Relaxed structures: Ge3N4

The crystal structure of Ge3N4 was changed from P63/m to Fd-3m or P63. The composition was held, and the atoms and the lattice relaxed within each structure's symmetry.

Ge3N4 (Fd-3m), relaxed in PBE (VASP):
{"group": "Fd-3m", "origin": 2, "cell": {"a": 8.312}, "sites": [["Ge", "8b", 0.125, 0.125, 0.625], ["Ge", "16c", 0, 0, 0], ["N", "32e", 0.0082, 0.0082, 0.2418]]}
